Relaxed structures from a DFT study of Hf on Ca's site in CaF2 (Fm-3m)

They can include metastable forms and reference structures, such as a clean host or a free molecule. Learned potentials proposed many of the starting structures, and made any amorphous part.

A periodic cell (Ca38F78Hf, atomic moments summing to 1.5 μB), relaxed in r2SCAN:
117
Lattice="-8.1575 5.4383 8.1575 -8.1575 -8.1575 5.4383 8.1575 5.4383 8.1575" pbc="T T T"
Hf -0.001 0 0
F -1.334 -1.354 1.336
Ca -2.706 0.001 2.705
F -4.08 -4.08 4.078
F -4.073 -1.358 4.076
F -1.364 -1.364 4.067
F -4.074 1.357 4.073
F -1.364 1.364 4.069
F 1.364 1.364 4.066
Ca -5.442 -5.441 5.441
Ca -2.719 -2.719 5.439
Ca -5.435 -0.002 5.433
Ca 0 0 5.423
Ca -2.723 2.719 5.434
Ca 2.722 2.719 5.435
F -6.825 -6.804 6.774
F -6.793 -4.082 6.801
F -4.08 -4.077 6.8
F -6.8 -1.359 6.798
F -4.077 -1.359 6.796
F -1.356 -1.359 6.797
F -6.794 1.363 6.79
F -4.082 1.359 6.796
F -1.359 1.359 6.79
F 1.359 1.359 6.792
F -6.825 4.084 6.822
F -4.093 4.074 6.791
F -1.366 4.079 6.797
F 1.366 4.08 6.797
F 4.09 4.075 6.794
Ca -8.158 -5.44 8.154
Ca -5.434 -2.716 8.161
Ca -8.159 0.007 8.156
Ca -2.719 0.001 8.155
Ca -5.443 2.722 8.156
Ca 0 2.72 8.154
Ca -2.738 5.438 8.156
Ca 2.737 5.439 8.158
F -9.517 -4.078 9.515
F -6.797 -4.079 9.516
F -4.075 -4.076 9.52
F -9.518 -1.359 9.519
F -6.797 -1.358 9.516
F -4.074 -1.359 9.52
F -1.364 -1.354 9.525
F -9.522 1.362 9.519
F -6.794 1.364 9.521
F -4.079 1.361 9.514
F -1.361 1.361 9.515
F 1.361 1.36 9.514
F -6.823 4.084 9.491
F -4.093 4.075 9.521
F -1.365 4.08 9.512
F 1.363 4.081 9.515
F 4.092 4.076 9.52
Ca -8.157 -2.72 10.878
Ca -2.705 -2.719 10.889
Ca -10.88 -0.003 10.877
Ca -5.436 -0.002 10.877
Ca -0.002 -0.001 10.879
Ca -8.16 2.719 10.873
Ca -2.723 2.721 10.876
Ca 2.722 2.722 10.875
Ca -5.452 5.438 10.864
Ca -0.002 5.439 10.874
F -12.252 -1.357 12.232
F -9.522 -1.362 12.237
F -6.794 -1.361 12.24
F -4.066 -1.356 12.23
F -9.52 1.359 12.239
F -6.798 1.359 12.237
F -4.079 1.358 12.239
F -1.365 1.356 12.231
F 1.364 1.356 12.233
F -6.796 4.073 12.226
F -4.085 4.077 12.233
F -1.361 4.077 12.235
F 1.359 4.078 12.233
F -4.083 6.796 12.233
F -1.362 6.797 12.235
F 1.358 6.798 12.238
F -1.334 -1.364 12.26
Ca -8.159 -0.001 13.598
Ca -2.715 -0.004 13.597
Ca -5.44 2.719 13.597
Ca -0.001 2.712 13.596
Ca -2.725 5.435 13.591
Ca -0.004 8.16 13.597
F -1.333 -1.364 14.93
F -12.249 -1.356 14.958
F -9.525 -1.36 14.955
F -6.793 -1.36 14.955
F -4.067 -1.354 14.961
F -9.517 1.36 14.96
F -6.799 1.36 14.963
F -4.077 1.36 14.956
F -1.365 1.357 14.961
F -6.804 4.078 14.955
F -4.081 4.078 14.957
F -1.359 4.078 14.954
F -4.078 6.796 14.953
F -1.366 6.801 14.951
F -1.333 9.522 14.978
Ca -10.881 0 16.317
Ca -5.436 0 16.317
Ca -8.159 2.719 16.33
Ca -2.723 2.721 16.319
Ca -5.439 5.438 16.313
Ca -2.715 8.161 16.313
F -9.524 1.356 17.684
F -6.795 1.354 17.683
F -4.084 1.361 17.679
F -6.796 4.084 17.685
F -4.085 4.078 17.675
F -4.079 6.799 17.673
Ca -5.453 2.718 19.044
F -6.824 4.072 20.416

A periodic cell (Ca38F78Hf, charge -2, atomic moments summing to 1.2 μB), relaxed in r2SCAN:
117
Lattice="-8.1575 5.4383 8.1575 -8.1575 -8.1575 5.4383 8.1575 5.4383 8.1575" pbc="T T T"
F -1.291 -1.286 1.288
Ca -2.684 0.008 2.717
F -4.063 -4.062 4.071
F -1.377 -1.379 4.076
F -4.079 -1.335 4.091
F -4.079 1.368 4.077
F -1.378 1.36 4.08
F 1.306 1.305 4.277
Ca -2.723 -2.72 5.433
Ca -0.015 -0.021 5.441
Ca -2.689 2.717 5.411
Ca 2.72 2.718 5.352
Ca -5.437 0.015 5.455
Ca -5.525 -5.523 5.632
Hf -7.912 -7.908 5.68
F -3.996 -3.992 6.769
F -6.845 -3.871 6.752
F -1.368 -1.367 6.822
F -6.797 -1.273 6.804
F -4.081 -1.332 6.806
F -6.788 1.424 6.797
F -4.069 1.373 6.799
F -1.362 1.352 6.807
F -4.072 4.06 6.762
F -1.354 4.063 6.801
F 1.35 4.082 6.83
F 4.04 4.086 6.821
F 1.361 1.355 6.866
F -6.871 4.167 6.862
F -5.567 -5.57 8.032
Ca -7.965 -5.522 8.069
Ca -2.718 5.423 8.138
Ca -5.433 -2.806 8.167
Ca -8.14 0.01 8.169
Ca -2.729 0 8.168
Ca 0.015 2.713 8.165
Ca -5.437 2.765 8.156
Ca 2.731 5.43 8.165
F -9.527 -4.058 9.527
F -9.52 -1.329 9.527
F -6.792 -1.345 9.524
F -4.071 -1.349 9.528
F -1.353 -1.342 9.549
F -6.787 1.35 9.526
F -9.518 1.393 9.527
F -4.082 1.363 9.512
F -1.366 1.367 9.519
F 1.363 1.365 9.543
F -6.85 3.993 9.461
F -4.08 4.064 9.514
F -1.346 4.077 9.517
F 1.374 4.081 9.539
F 4.109 4.075 9.538
F -6.834 -3.995 9.607
F -4.012 -4.019 9.586
Ca -5.526 5.631 10.79
Ca -8.168 -2.714 10.883
Ca -2.682 -2.718 10.916
Ca -10.895 0.015 10.899
Ca -5.433 -0.005 10.873
Ca 0.008 0.011 10.913
Ca -2.748 2.749 10.871
Ca 2.731 2.707 10.91
Ca -8.148 2.752 10.873
Ca 0.002 5.46 10.882
F -12.234 -1.352 12.214
F -9.512 -1.353 12.238
F -6.784 -1.359 12.248
F -4.051 -1.351 12.245
F -9.5 1.361 12.235
F -6.792 1.351 12.24
F -4.081 1.351 12.232
F -1.389 1.373 12.211
F 1.363 1.371 12.228
F -6.793 4.054 12.234
F -4.065 4.063 12.25
F -1.357 4.091 12.224
F 1.364 4.098 12.239
F -1.336 6.81 12.245
F 1.369 6.814 12.242
F -1.284 -1.419 12.315
F -3.993 6.755 12.324
Ca -8.155 0.004 13.607
Ca -2.686 0.006 13.605
Ca -5.428 2.739 13.574
Ca -0.016 2.725 13.581
Ca -2.713 5.427 13.606
Ca -0.019 8.19 13.611
F -12.038 -1.409 14.902
F -1.446 -1.404 14.909
F -9.49 1.362 14.945
F -4.079 1.365 14.949
F -1.451 9.424 14.867
F -9.45 -1.359 14.958
F -6.773 -1.354 14.96
F -4.093 -1.352 14.965
F -6.785 1.365 14.965
F -1.381 1.359 14.959
F -6.797 4.071 14.952
F -4.075 4.074 14.972
F -1.352 4.07 14.967
F -4.069 6.8 14.979
F -1.343 6.761 14.972
Ca -10.964 0.002 16.319
Ca -5.429 0.01 16.318
Ca -8.155 2.719 16.323
Ca -2.696 2.704 16.323
Ca -5.433 5.449 16.317
Ca -2.704 8.18 16.3
F -9.499 1.375 17.637
F -6.783 1.367 17.696
F -4.082 1.363 17.671
F -6.793 4.089 17.652
F -4.071 4.08 17.671
F -4.077 6.803 17.678
Ca -5.436 2.734 19.064
F -6.844 4.042 20.301

A periodic cell (Ca38F78Hf, charge -3, atomic moments summing to 1.6 μB), relaxed in r2SCAN:
117
Lattice="-8.1575 5.4383 8.1575 -8.1575 -8.1575 5.4383 8.1575 5.4383 8.1575" pbc="T T T"
Ca -2.657 0.191 2.562
F -1.368 -1.367 4.017
F 1.372 1.364 4.039
F -4.076 -4.084 4.066
F -4.092 -1.363 4.067
F -4.136 1.327 4.138
F -1.297 1.3 4.204
Ca -5.483 -5.433 5.436
Ca -2.727 -2.68 5.4
Ca -5.42 0.004 5.442
Ca 0.001 -0.008 5.435
Ca -2.708 2.7 5.361
Ca 2.702 2.734 5.394
F -6.775 -6.877 6.724
F -1.36 -1.364 6.742
F -6.772 -4.079 6.802
F -4.078 -4.062 6.774
F -4.071 -1.356 6.788
F -6.78 -1.334 6.82
F -6.805 1.356 6.793
F -4.075 1.363 6.813
F -1.365 1.352 6.823
F 1.363 1.357 6.782
F -6.772 4.056 6.78
F -4.062 4.082 6.798
F -1.368 4.08 6.813
F 1.333 4.054 6.778
F 4.065 4.051 6.767
Ca -8.357 -5.5 8.004
Ca -5.452 2.746 8.146
Ca 2.662 5.387 8.15
Ca -5.451 -2.739 8.166
Ca -8.167 0.018 8.166
Ca -2.711 -0.001 8.243
Ca -0.011 2.709 8.157
Ca -2.737 5.436 8.163
F -1.295 -1.41 9.37
F -9.436 4.05 9.428
F -6.815 -4.071 9.508
F -4.089 -4.074 9.507
F -4.15 -1.386 9.452
F -9.531 -1.343 9.515
F -6.816 -1.347 9.521
F -9.534 1.365 9.513
F -6.806 1.351 9.512
F -4.122 1.409 9.482
F -1.333 1.432 9.473
F 1.367 1.369 9.507
F -6.763 4.049 9.529
F 4.069 4.041 9.516
F -4.068 4.094 9.523
F -1.369 4.108 9.524
F 1.325 4.069 9.532
F -9.496 -4.015 9.578
Ca -8.155 2.746 10.848
Ca -8.16 -2.715 10.867
Ca -10.89 -0.001 10.864
Ca -5.362 0.006 10.893
Ca -2.723 2.652 10.901
Ca 2.717 2.72 10.871
Ca -5.462 5.441 10.856
Ca -0.02 5.47 10.881
Ca -2.661 -2.518 11.018
Ca -0.195 -0.057 11.022
F -2.531 -0.19 11.131
F -12.248 -1.351 12.235
F -9.56 -1.36 12.232
F -6.891 -1.357 12.234
F -9.533 1.36 12.223
F -6.834 1.369 12.222
F 1.393 1.37 12.221
F -6.805 4.084 12.248
F -4.087 4.122 12.241
F 1.372 4.114 12.223
F -1.368 4.178 12.239
F -4.077 6.812 12.23
F -1.368 6.847 12.235
F 1.348 6.814 12.238
F -4.309 -1.426 12.278
F -4.176 1.46 12.266
F -1.285 1.592 12.277
Hf -0.248 -2.468 13.589
Ca -8.175 0.007 13.584
Ca -2.692 -0.027 13.592
Ca -5.464 2.749 13.597
Ca 0.048 2.776 13.596
Ca -2.727 5.463 13.604
Ca 0.007 8.202 13.596
F -4.31 -1.442 14.91
F -9.534 1.372 14.945
F -6.827 1.352 14.935
F -4.177 1.464 14.93
F -1.294 1.591 14.908
F -6.893 -1.354 14.952
F -12.245 -1.336 14.959
F -9.563 -1.335 14.956
F -6.801 4.084 14.979
F -4.086 4.12 14.966
F -1.36 4.174 14.962
F -4.097 6.809 14.953
F -1.366 6.84 14.951
F -1.282 9.509 15.012
F -2.538 -0.188 16.05
Ca -10.892 0.047 16.33
Ca -5.35 -0.004 16.293
Ca -2.726 2.639 16.298
Ca -8.145 2.701 16.316
Ca -5.457 5.443 16.344
Ca -2.728 8.21 16.298
F -6.789 1.353 17.643
F -9.529 1.371 17.697
F -4.12 1.396 17.724
F -6.791 4.087 17.711
F -4.08 4.078 17.674
F -4.076 6.793 17.668
Ca -5.474 2.722 19.05
F -6.776 4.007 20.465

A periodic cell (Ca38F78Hf, charge -1, atomic moments summing to 0.7 μB), relaxed in r2SCAN:
117
Lattice="-8.1575 5.4383 8.1575 -8.1575 -8.1575 5.4383 8.1575 5.4383 8.1575" pbc="T T T"
Ca -2.633 -0.052 2.642
F 1.401 1.382 4.033
F -4.083 -4.095 4.076
F -4.065 -1.373 4.072
F -1.36 -1.392 4.136
F -4.063 1.367 4.068
F -1.34 1.368 4.06
Ca -5.451 -5.457 5.406
Ca -2.709 -2.729 5.425
Ca -5.406 0.003 5.408
Ca 0.012 -0.013 5.393
Ca -2.711 2.71 5.418
Ca 2.751 2.729 5.44
F -6.952 -6.892 6.629
F -6.748 1.354 6.748
F -6.782 -4.11 6.795
F -4.073 -4.077 6.79
F -6.79 -1.355 6.791
F -4.064 -1.357 6.788
F -1.345 -1.358 6.824
F -4.061 1.362 6.796
F -1.34 1.356 6.776
F 1.37 1.363 6.765
F -4.074 4.068 6.781
F -1.347 4.071 6.783
F 1.382 4.081 6.789
F 4.099 4.085 6.776
F -6.803 4.227 6.804
Ca -8.143 -5.456 8.141
Ca -5.435 -2.71 8.142
Ca -2.705 0.013 8.148
Ca -5.479 2.738 8.137
Ca 0.021 2.716 8.142
Ca -2.706 5.427 8.147
Ca -8.154 0.077 8.159
Ca 2.771 5.433 8.158
F -8.321 3.018 8.328
Hf -8.386 5.139 8.39
F -9.495 -4.088 9.501
F -6.779 -4.077 9.507
F -4.066 -4.063 9.502
F -9.497 -1.383 9.508
F -6.788 -1.355 9.504
F -4.074 -1.348 9.498
F -6.729 1.332 9.541
F -4.054 1.371 9.504
F -1.336 1.363 9.505
F 1.375 1.36 9.501
F -4.03 4.078 9.512
F -1.334 4.08 9.505
F 1.359 4.084 9.504
F 4.037 4.053 9.524
F -6.64 4.195 9.499
F -1.353 -1.344 9.562
F -9.566 1.27 9.573
Ca -8.178 2.784 10.764
Ca -8.135 -2.718 10.861
Ca -2.715 -2.698 10.86
Ca -10.872 -0.01 10.883
Ca -5.423 0.014 10.872
Ca 0.044 -0.013 10.885
Ca -2.699 2.715 10.862
Ca 2.736 2.718 10.866
Ca -5.413 5.455 10.879
Ca 0.018 5.453 10.865
F -12.174 -1.379 12.246
F -9.474 -1.374 12.229
F -6.751 -1.365 12.227
F -4.019 -1.334 12.21
F -1.347 1.325 12.221
F -9.509 1.353 12.237
F -6.779 1.364 12.234
F -4.054 1.365 12.231
F 1.356 1.417 12.241
F -6.766 4.079 12.213
F -4.057 4.085 12.223
F -1.345 4.071 12.226
F 1.369 4.101 12.225
F -4.052 6.814 12.227
F -1.339 6.809 12.212
F 1.369 6.812 12.222
F -1.181 -1.457 12.396
Ca -8.135 0.014 13.568
Ca -2.689 -0.014 13.594
Ca -5.43 2.718 13.575
Ca 0.012 2.732 13.595
Ca -2.706 5.445 13.587
Ca 0.022 8.178 13.637
F -1.343 9.628 14.806
F -9.519 -1.356 14.937
F -6.779 -1.355 14.938
F -4.055 -1.343 14.948
F -1.301 -1.319 14.904
F -9.498 1.359 14.938
F -4.055 1.363 14.94
F -1.341 1.369 14.948
F -6.782 4.084 14.917
F -4.063 4.077 14.94
F -4.068 6.805 14.938
F -1.378 6.771 14.892
F -12.27 -1.347 14.952
F -6.777 1.361 14.956
F -1.341 4.086 14.952
Ca -10.86 0.011 16.299
Ca -5.413 -0.002 16.312
Ca -8.139 2.722 16.305
Ca -2.698 2.727 16.306
Ca -5.41 5.457 16.293
Ca -2.602 8.22 16.341
F -9.508 1.366 17.63
F -6.788 4.084 17.603
F -6.778 1.36 17.675
F -4.056 1.371 17.66
F -4.063 4.084 17.657
F -4.075 6.799 17.668
Ca -5.428 2.746 19.023
F -6.649 4.214 20.246

A periodic cell (Ca38F78Hf, charge +1, atomic moments summing to 0.8 μB), relaxed in r2SCAN:
117
Lattice="-8.1575 5.4383 8.1575 -8.1575 -8.1575 5.4383 8.1575 5.4383 8.1575" pbc="T T T"
Hf 0 0 0
F -1.302 -1.244 1.291
Ca -2.75 -0.001 2.75
F -1.363 -1.359 4.047
F -1.362 1.366 4.042
F 1.365 1.364 4.039
F -4.08 -4.081 4.081
F -4.086 -1.364 4.086
F -4.085 1.36 4.084
Ca -5.426 -5.432 5.44
Ca -2.72 -2.721 5.447
Ca -5.446 -0.006 5.441
Ca 0 0.002 5.431
Ca -2.716 2.722 5.436
Ca 2.717 2.722 5.437
F -6.859 -6.911 6.729
F -6.798 -4.12 6.798
F -4.084 -4.08 6.799
F -6.809 -1.36 6.799
F -4.082 -1.359 6.797
F -1.355 -1.359 6.799
F -6.799 1.401 6.798
F -4.086 1.363 6.798
F -1.36 1.36 6.778
F 1.36 1.36 6.78
F -4.111 4.078 6.792
F -1.371 4.084 6.794
F 1.37 4.084 6.793
F 4.11 4.077 6.795
F -6.86 4.19 6.868
Ca -2.72 0.004 8.148
Ca 0 2.723 8.147
Ca -8.157 -5.428 8.169
Ca -5.445 -2.712 8.155
Ca -8.158 0.015 8.159
Ca -5.427 2.713 8.157
Ca -2.723 5.438 8.158
Ca 2.723 5.438 8.157
F -6.857 4.192 9.449
F -9.512 -4.07 9.511
F -6.802 -4.071 9.513
F -4.085 -4.079 9.509
F -4.086 -1.353 9.511
F -1.364 -1.36 9.546
F -9.515 -1.335 9.517
F -6.799 -1.335 9.515
F -9.518 1.411 9.52
F -6.799 1.41 9.523
F -4.081 1.362 9.513
F -1.357 1.354 9.511
F 1.359 1.354 9.509
F -4.11 4.075 9.521
F -1.37 4.074 9.512
F 1.37 4.074 9.515
F 4.111 4.075 9.521
Ca -2.752 -2.716 10.847
Ca -8.157 -2.707 10.881
Ca -10.874 0.007 10.879
Ca -5.442 0.007 10.88
Ca 0.001 0.006 10.86
Ca -8.158 2.713 10.893
Ca -2.716 2.712 10.873
Ca 2.716 2.713 10.874
Ca -5.406 5.435 10.906
Ca -0.001 5.426 10.873
F -12.268 -1.356 12.233
F -9.527 -1.355 12.239
F -6.788 -1.355 12.242
F -4.047 -1.356 12.232
F -1.358 1.309 12.23
F 1.361 1.309 12.233
F -9.516 1.365 12.244
F -6.8 1.364 12.242
F -4.076 1.357 12.241
F -6.794 4.079 12.208
F -4.071 4.072 12.242
F -1.358 4.053 12.238
F 1.358 4.054 12.236
F -4.072 6.797 12.244
F -1.356 6.79 12.24
F 1.355 6.789 12.242
F -1.301 -1.474 12.305
Ca -8.158 -0.004 13.607
Ca -2.731 0.006 13.596
Ca -5.437 2.715 13.605
Ca 0.001 2.704 13.594
Ca -2.712 5.43 13.598
Ca -0.001 8.147 13.585
F -1.297 -1.471 14.886
F -12.267 -1.358 14.959
F -9.528 -1.365 14.96
F -6.787 -1.366 14.959
F -4.046 -1.359 14.962
F -1.359 1.318 14.955
F -9.517 1.359 14.973
F -6.797 1.359 14.976
F -4.072 1.356 14.956
F -6.802 4.079 14.954
F -4.075 4.077 14.957
F -1.348 4.078 14.954
F -4.073 6.799 14.954
F -1.36 6.838 14.956
F -1.297 9.629 15.022
Ca -10.874 -0.003 16.316
Ca -5.441 -0.003 16.317
Ca -8.158 2.718 16.322
Ca -2.711 2.725 16.312
Ca -5.437 5.44 16.306
Ca -2.732 8.151 16.313
F -9.522 1.355 17.713
F -6.795 1.353 17.712
F -4.072 1.359 17.669
F -6.794 4.078 17.706
F -4.071 4.083 17.667
F -4.077 6.8 17.673
Ca -5.407 2.72 19.003
F -6.856 3.964 20.46

A periodic cell (Ca19F40Hf, charge -2, atomic moments summing to 1.1 μB), relaxed in r2SCAN:
60
Lattice="-2.7192 5.4383 8.1575 8.1575 5.4383 2.7192 -8.1575 5.4383 -2.7192" pbc="T T T"
F -7.055 6.854 -1.491
F -4.119 6.849 -1.353
Ca -5.489 5.309 -0.157
Ca -2.764 2.694 -0.007
Ca -2.751 8.159 -0.017
F -1.457 9.781 1.105
F 1.345 4.02 1.322
F -1.379 4.176 1.301
F 1.269 6.587 1.284
F -6.801 6.791 1.261
F -4.111 6.764 1.34
F -4.059 4.086 1.394
F 4.033 4.079 1.362
F -1.411 6.891 1.362
F -4.118 9.484 1.356
F 2.366 8.512 2.289
Ca 0.122 8.187 2.608
Ca -0.05 2.723 2.688
Ca -2.73 5.445 2.703
Ca 2.667 5.472 2.687
Ca -5.471 8.122 2.668
Ca -2.74 10.905 2.697
F -1.385 4.053 4
F 1.332 4.066 4.044
F -6.769 9.461 4.004
F -4.086 9.505 4.049
F -1.388 9.475 3.958
F -4.11 12.25 4.038
F 3.998 6.747 4.058
F -4.106 6.803 4.096
F -1.372 6.776 4.056
F 1.285 6.754 4.095
F -1.375 12.215 4.128
F 6.587 6.994 4.236
F 1.284 9.577 4.199
Ca -2.704 8.117 5.393
Ca 2.682 8.165 5.364
Ca -5.47 10.888 5.363
Ca -0.021 10.884 5.427
Ca -0.075 5.377 5.479
Ca -2.696 13.634 5.501
F -8.546 10.511 5.645
F -3.989 9.421 6.743
F -1.337 9.47 6.728
F -1.416 6.801 6.784
F 1.339 6.807 6.76
F 1.347 9.491 6.843
F 4.055 9.52 6.788
F -6.502 9.586 6.795
F -4.136 12.193 6.763
F -1.36 12.153 6.776
F 1.356 12.206 6.75
F -4.003 6.634 6.956
Hf -2.494 16.049 8.008
Ca -2.757 10.848 8.086
Ca -0.042 8.104 8.15
Ca 2.709 10.853 8.151
Ca -0.067 13.639 8.196
F 4.013 9.511 9.507
F 1.416 12.188 9.457

A periodic cell (Ca19F40Hf, charge -2, atomic moments summing to 1.1 μB), relaxed in r2SCAN:
60
Lattice="-2.7192 5.4383 8.1575 8.1575 5.4383 2.7192 -8.1575 5.4383 -2.7192" pbc="T T T"
F -5.799 7.831 -0.44
Ca -5.512 5.587 -0.198
Ca -2.772 2.76 -0.042
Ca -2.768 8.21 -0.049
F 1.257 4.295 1.233
F 1.168 9.478 1.234
F -4.128 4.123 1.302
F -1.427 4.081 1.309
F -1.399 6.794 1.264
F 1.33 6.865 1.293
F -4.146 9.57 1.31
F -6.895 6.747 1.445
F -4.071 6.809 1.369
F -1.494 9.486 1.363
Ca 0.088 2.692 2.563
Ca 2.646 5.413 2.65
Ca -5.497 8.167 2.605
Ca -0.066 8.195 2.638
Ca -2.747 5.456 2.679
Ca -2.753 10.873 2.665
F 6.716 6.732 3.937
F -1.396 4.104 4.021
F -1.395 6.84 3.965
F 1.305 6.827 3.999
F 4.025 6.831 4.019
F -6.835 9.515 4.001
F -4.126 9.52 3.996
F 1.324 9.536 3.969
F -4.099 12.268 3.994
F -1.404 12.268 3.979
F 1.276 4.146 4.062
F -4.123 6.817 4.069
F -9.599 9.52 4.056
F -1.406 9.534 4.05
Ca 2.66 8.204 5.343
Ca -5.482 10.877 5.321
Ca -0.091 5.511 5.449
Ca -0.045 10.878 5.394
Ca -2.733 13.642 5.36
Ca -2.718 8.121 5.477
F -8.548 11.257 5.566
F 1.378 6.86 6.671
F -4.147 9.537 6.722
F -1.394 9.605 6.716
F 1.332 9.554 6.729
F -6.527 12.217 6.735
F -4.01 12.297 6.689
F -1.353 12.293 6.716
F -6.829 9.501 6.759
F 4.029 9.532 6.754
F 1.336 12.264 6.799
F -4.146 6.744 6.855
Hf -2.479 5.725 7.968
Ca -2.773 10.924 8.054
Ca 2.692 10.901 8.113
Ca -0.038 13.656 8.123
Ca -0.085 8.121 8.169
F 1.393 9.597 9.44
F 1.317 12.265 9.477
F 4.129 9.629 9.553

A periodic cell (Ca19F40Hf, charge -2, atomic moments summing to 1 μB), relaxed in r2SCAN:
60
Lattice="-2.7192 5.4383 8.1575 8.1575 5.4383 2.7192 -8.1575 5.4383 -2.7192" pbc="T T T"
F -4.043 4.104 -1.334
Ca -5.452 5.437 -0.083
Ca -2.621 2.708 -0.017
Ca -2.659 8.159 0.002
F -4.044 4.097 1.318
F -1.189 4.276 1.336
F -4.026 6.763 1.252
F -6.668 6.853 1.316
F 1.386 9.417 1.273
F -1.281 9.515 1.322
F 1.485 3.971 1.392
F 3.97 6.698 1.423
F 1.373 6.759 1.419
F -1.313 6.86 1.374
F -4.013 9.475 1.36
F 0.156 11.46 1.963
Ca -0.042 2.738 2.725
Ca -2.639 5.407 2.688
Ca -5.361 8.161 2.728
Ca 0.035 8.168 2.735
Ca -2.599 10.95 2.688
Ca 2.726 5.376 2.752
F -3.97 6.775 3.842
F 1.437 9.508 4.049
F -4.008 9.579 4.025
F -1.298 4.114 4.125
F 1.37 4.082 4.127
F 3.959 6.689 4.065
F 1.346 6.798 4.111
F -1.276 6.854 4.117
F -9.481 9.431 4.143
F -6.751 9.521 4.075
F -1.311 9.531 4.072
F -4.02 12.226 4.116
F -1.235 12.215 4.285
F 6.044 7.616 4.851
Ca 2.841 8.146 5.413
Hf -10.734 10.886 5.396
Ca -5.382 10.852 5.445
Ca 0.125 10.862 5.426
Ca -2.654 13.591 5.428
Ca -0.027 5.459 5.525
Ca -2.758 8.172 5.453
F -4.891 7.681 5.954
F -2.751 5.946 6.086
F 1.454 6.828 6.761
F -1.217 9.504 6.754
F 1.504 9.541 6.776
F 4.152 9.502 6.81
F -3.931 9.722 6.824
F 1.437 12.216 6.763
F -6.756 12.263 6.782
F -4.013 12.28 6.803
F -1.242 12.224 6.865
Ca 0.12 8.186 8.115
Ca -2.592 10.908 8.153
Ca 2.907 10.961 8.209
Ca 0.147 13.553 8.183
F 1.484 9.519 9.501
F 4.197 9.445 9.598

A periodic cell (Ca19F40Hf, charge +2), relaxed in HSE06:
60
Lattice="-2.7192 5.4383 8.1575 8.1575 5.4383 2.7192 -8.1575 5.4383 -2.7192" pbc="T T T"
F -6.923 6.667 -1.492
F -4.159 4.071 -1.335
F -4.155 6.807 -1.334
Hf 0.001 0.001 0.001
Ca -2.756 2.772 0.016
Ca 0.001 5.44 0.001
Ca -2.755 8.106 0.016
Ca -5.411 5.439 0.058
F 1.216 9.639 1.235
F -1.239 9.652 1.221
F -6.798 6.812 1.295
F 1.396 4.048 1.354
F -4.07 4.092 1.4
F -1.352 4.053 1.396
F -4.07 6.785 1.401
F -1.352 6.831 1.396
F 1.396 6.826 1.354
F -4.016 9.504 1.36
Ca 2.775 5.439 2.711
Ca -5.438 8.159 2.72
Ca -2.775 10.877 2.747
Ca 0.015 2.772 2.757
Ca -2.71 5.439 2.774
Ca 0.017 8.106 2.757
F 6.937 6.68 3.948
F -1.382 9.509 3.999
F 1.36 9.505 4.017
F -1.384 12.245 4.001
F 1.4 4.093 4.071
F -4.076 6.812 4.144
F 1.402 6.786 4.072
F 4.146 6.811 4.078
F -6.858 9.504 4.08
F -4.117 9.531 4.088
F -4.119 12.224 4.087
F -1.335 4.07 4.16
F -1.334 6.807 4.158
F -9.637 9.65 4.219
Ca 0.058 5.439 5.413
Ca -2.733 8.21 5.402
Ca 2.72 8.158 5.439
Ca -5.492 10.877 5.448
Ca -0.008 10.878 5.384
Ca -2.734 13.544 5.402
F 1.294 6.811 6.8
F -4.113 9.486 6.805
F -1.365 9.491 6.763
F 1.352 9.53 6.759
F 1.353 12.224 6.758
F -4.113 12.264 6.805
F -1.365 12.269 6.763
F -3.951 6.667 6.931
F -1.496 6.679 6.93
F 4.08 9.505 6.861
Ca 0.038 8.21 8.143
Ca 2.694 10.877 8.101
Ca 0.038 13.544 8.143
F 1.442 9.51 9.494
F 1.438 12.246 9.493
F 4.223 9.639 9.643

A periodic cell (Ca19F40Hf, charge +1, net moment 1 μB), relaxed in HSE06:
60
Lattice="-2.7192 5.4383 8.1575 8.1575 5.4383 2.7192 -8.1575 5.4383 -2.7192" pbc="T T T"
F -6.846 6.712 -1.44
F -4.115 4.074 -1.348
F -4.114 6.804 -1.348
Hf 0.001 0.001 0.001
Ca -2.737 2.744 0.011
Ca -5.416 5.439 0.03
Ca 0.001 5.439 0.001
Ca -2.737 8.134 0.011
F -6.795 6.805 1.32
F -1.307 9.606 1.283
F 1.308 9.602 1.283
F -4.071 4.085 1.385
F -1.354 4.06 1.381
F 1.378 4.057 1.354
F -4.071 6.793 1.385
F -1.354 6.821 1.381
F 1.378 6.819 1.354
F -4.047 9.511 1.363
Ca 0.009 2.736 2.731
Ca 2.744 5.439 2.715
Ca 0.01 8.142 2.73
Ca -5.438 8.158 2.72
Ca -2.748 10.878 2.741
Ca -2.713 5.439 2.751
F 6.854 6.715 4.006
F -1.37 9.51 4.037
F 1.362 9.512 4.041
F -1.371 12.244 4.039
F -1.347 4.072 4.121
F 1.38 4.083 4.07
F -4.079 6.805 4.12
F -1.346 6.806 4.12
F 1.381 6.796 4.07
F 4.111 6.805 4.082
F -6.827 9.511 4.076
F -4.097 9.521 4.089
F -4.098 12.234 4.089
F -9.568 9.606 4.157
Ca 0.031 5.439 5.418
Ca -2.726 8.174 5.428
Ca 2.72 8.159 5.439
Ca -5.462 10.877 5.444
Ca -0.004 10.878 5.408
Ca -2.727 13.581 5.428
F 1.329 6.805 6.796
F -4.095 9.495 6.805
F -1.363 9.498 6.777
F 1.354 9.524 6.774
F 4.078 9.512 6.837
F 1.354 12.231 6.773
F -4.095 12.258 6.805
F -1.363 12.259 6.778
F -4.028 6.711 6.879
F -1.413 6.715 6.872
Ca 0.02 8.182 8.148
Ca 2.699 10.877 8.129
Ca 0.02 13.573 8.148
F 1.397 9.513 9.507
F 1.397 12.243 9.507
F 4.132 9.602 9.595
